Relaxed structures: MgLaCu2

The outermost plane of Cu on both faces of a (10-10) film of MgLaCu2 was replaced by Co, Ag or Au. The film has 16 atoms in its cell. They relaxed, at the in-plane lattice that an earlier step gave it.

A (10-10) film of MgLaCu2, about 8 Å thick, relaxed in PBEsol (VASP):
16
Lattice="4.5714 0 0 0 8.8225 0 0 0 19.6004" pbc="T T F"
La 0 2.206 6.666
Cu 0 5.407 6.902
Cu 0 7.827 6.902
Mg 2.286 4.689 7.754
Mg 2.286 8.545 7.754
Cu 0 0.613 8.997
Cu 0 3.798 8.997
La 0 6.617 9.526
La 2.286 2.206 10.074
Cu 2.286 5.024 10.603
Cu 2.286 8.209 10.603
Mg 0 0.278 11.847
Mg 0 4.133 11.847
Cu 2.286 0.996 12.698
Cu 2.286 3.415 12.698
La 2.286 6.617 12.934

A (10-10) film of MgLaCu2, about 8 Å thick, relaxed in LDA (our DFT code):
16
Lattice="4.5714 0 0 0 8.8225 0 0 0 19.6004" pbc="T T F"
La 0 2.206 6.75
Cu 0 5.428 7.032
Cu 0 7.806 7.032
Mg 2.286 4.742 7.799
Mg 2.286 8.492 7.799
Cu 0 0.569 8.999
Cu 0 3.843 8.999
La 0 6.617 9.611
La 2.286 2.206 9.99
Cu 2.286 4.98 10.601
Cu 2.286 8.254 10.601
Mg 0 0.331 11.802
Mg 0 4.08 11.802
Cu 2.286 1.016 12.569
Cu 2.286 3.395 12.569
La 2.286 6.617 12.851

A (10-10) film of MgLaCu2, about 8 Å thick, relaxed in r2SCAN (our DFT code):
16
Lattice="4.5714 0 0 0 8.8225 0 0 0 19.6004" pbc="T T F"
La 0 2.206 6.576
Cu 0 5.415 6.875
Cu 0 7.819 6.875
Mg 2.286 4.697 7.72
Mg 2.286 8.537 7.72
Cu 0 0.619 8.951
Cu 0 3.792 8.951
La 0 6.617 9.534
La 2.286 2.206 10.066
Cu 2.286 5.03 10.65
Cu 2.286 8.204 10.65
Mg 0 0.286 11.881
Mg 0 4.126 11.881
Cu 2.286 1.004 12.725
Cu 2.286 3.408 12.725
La 2.286 6.617 13.024

A (10-10) film of MgLaCu2, about 8 Å thick, with Co for the outermost Cu, spin-polarized, relaxed in PBEsol (VASP):
16
Lattice="4.5714 0 0 0 8.8225 0 0 0 19.2573" pbc="T T F"
La 0 2.206 6.361
Co 0 5.448 7.019
Co 0 7.786 7.019
Mg 2.286 4.715 7.534
Mg 2.286 8.519 7.534
Cu 0 0.738 8.702
Cu 0 3.674 8.702
La 0 6.617 9.272
La 2.286 2.206 9.985
Cu 2.286 5.149 10.555
Cu 2.286 8.085 10.555
Mg 0 0.304 11.723
Mg 0 4.107 11.723
Co 2.286 1.037 12.238
Co 2.286 3.375 12.238
La 2.286 6.617 12.896

A (10-10) film of MgLaCu2, about 8 Å thick, with Co for the outermost Cu, spin-polarized, relaxed in LDA (our DFT code) (doubtful):
16
Lattice="4.5714 0 0 0 8.8225 0 0 0 19.2573" pbc="T T F"
La 0 2.206 6.393
Co 0 5.447 7.194
Co 0 7.786 7.194
Mg 2.286 4.72 7.556
Mg 2.286 8.513 7.556
Cu 0 0.795 8.699
Cu 0 3.617 8.699
La 0 6.617 9.287
La 2.286 2.206 9.97
Cu 2.286 5.206 10.558
Cu 2.286 8.028 10.558
Mg 0 0.309 11.701
Mg 0 4.102 11.701
Co 2.286 1.036 12.064
Co 2.286 3.375 12.064
La 2.286 6.617 12.865

A (10-10) film of MgLaCu2, about 8 Å thick, with Co for the outermost Cu, spin-polarized, relaxed in r2SCAN (our DFT code) (doubtful):
16
Lattice="4.5714 0 0 0 8.8225 0 0 0 19.2573" pbc="T T F"
La 0 2.206 6.281
Co 0 5.417 6.807
Co 0 7.817 6.807
Mg 2.286 4.651 7.534
Mg 2.286 8.583 7.534
Cu 0 0.711 8.646
Cu 0 3.7 8.646
La 0 6.617 9.274
La 2.286 2.206 9.983
Cu 2.286 5.123 10.612
Cu 2.286 8.111 10.612
Mg 0 0.24 11.724
Mg 0 4.171 11.724
Co 2.286 1.006 12.45
Co 2.286 3.405 12.45
La 2.286 6.617 12.977

A (10-10) film of MgLaCu2, about 8 Å thick, with Ag for the outermost Cu, relaxed in PBEsol (VASP):
16
Lattice="4.5714 0 0 0 8.8225 0 0 0 19.2573" pbc="T T F"
Ag 0 5.279 6.304
Ag 0 7.955 6.304
La 0 2.206 6.515
Mg 2.286 4.542 7.57
Mg 2.286 8.691 7.57
Cu 0 0.678 8.967
Cu 0 3.733 8.967
La 0 6.617 9.186
La 2.286 2.206 10.071
Cu 2.286 5.09 10.29
Cu 2.286 8.144 10.29
Mg 0 0.131 11.687
Mg 0 4.28 11.687
La 2.286 6.617 12.742
Ag 2.286 0.868 12.954
Ag 2.286 3.544 12.954

A (10-10) film of MgLaCu2, about 8 Å thick, with Ag for the outermost Cu, relaxed in LDA (our DFT code):
16
Lattice="4.5714 0 0 0 8.8225 0 0 0 19.2573" pbc="T T F"
Ag 0 5.29 6.459
Ag 0 7.944 6.459
La 0 2.206 6.584
Mg 2.286 4.568 7.618
Mg 2.286 8.665 7.618
Cu 0 0.636 8.948
Cu 0 3.775 8.948
La 0 6.617 9.267
La 2.286 2.206 9.99
Cu 2.286 5.048 10.31
Cu 2.286 8.186 10.31
Mg 0 0.157 11.639
Mg 0 4.254 11.639
La 2.286 6.617 12.673
Ag 2.286 0.878 12.798
Ag 2.286 3.533 12.798

A (10-10) film of MgLaCu2, about 8 Å thick, with Ag for the outermost Cu, relaxed in r2SCAN (our DFT code):
16
Lattice="4.5714 0 0 0 8.8225 0 0 0 19.2573" pbc="T T F"
Ag 0 5.277 6.211
Ag 0 7.957 6.211
La 0 2.206 6.442
Mg 2.286 4.525 7.533
Mg 2.286 8.709 7.533
Cu 0 0.691 8.977
Cu 0 3.72 8.977
La 0 6.617 9.156
La 2.286 2.206 10.101
Cu 2.286 5.102 10.28
Cu 2.286 8.132 10.28
Mg 0 0.113 11.724
Mg 0 4.298 11.724
La 2.286 6.617 12.815
Ag 2.286 0.866 13.046
Ag 2.286 3.545 13.046

A (10-10) film of MgLaCu2, about 8 Å thick, with Au for the outermost Cu, relaxed in PBEsol (VASP):
16
Lattice="4.5714 0 0 0 8.8225 0 0 0 19.2573" pbc="T T F"
Au 0 5.246 6.396
Au 0 7.988 6.396
La 0 2.206 6.488
Mg 2.286 4.525 7.559
Mg 2.286 8.709 7.559
Cu 0 0.71 8.992
Cu 0 3.701 8.992
La 0 6.617 9.157
La 2.286 2.206 10.101
Cu 2.286 5.122 10.265
Cu 2.286 8.112 10.265
Mg 0 0.114 11.698
Mg 0 4.298 11.698
La 2.286 6.617 12.769
Au 2.286 0.835 12.862
Au 2.286 3.577 12.862

A (10-10) film of MgLaCu2, about 8 Å thick, with Au for the outermost Cu, relaxed in LDA (our DFT code):
16
Lattice="4.5714 0 0 0 8.8225 0 0 0 19.2573" pbc="T T F"
Au 0 5.256 6.519
Au 0 7.978 6.519
La 0 2.206 6.559
Mg 2.286 4.548 7.597
Mg 2.286 8.686 7.597
Cu 0 0.671 8.985
Cu 0 3.74 8.985
La 0 6.617 9.229
La 2.286 2.206 10.028
Cu 2.286 5.083 10.273
Cu 2.286 8.151 10.273
Mg 0 0.137 11.66
Mg 0 4.275 11.66
Au 2.286 0.845 12.739
Au 2.286 3.567 12.739
La 2.286 6.617 12.698

A (10-10) film of MgLaCu2, about 8 Å thick, with Au for the outermost Cu, relaxed in r2SCAN (our DFT code):
16
Lattice="4.5714 0 0 0 8.8225 0 0 0 19.2573" pbc="T T F"
Au 0 5.24 6.311
Au 0 7.993 6.311
La 0 2.206 6.433
Mg 2.286 4.52 7.516
Mg 2.286 8.714 7.516
Cu 0 0.709 9.017
Cu 0 3.702 9.017
La 0 6.617 9.141
La 2.286 2.206 10.116
Cu 2.286 5.12 10.24
Cu 2.286 8.113 10.24
Mg 0 0.109 11.741
Mg 0 4.302 11.741
La 2.286 6.617 12.824
Au 2.286 0.829 12.946
Au 2.286 3.582 12.946
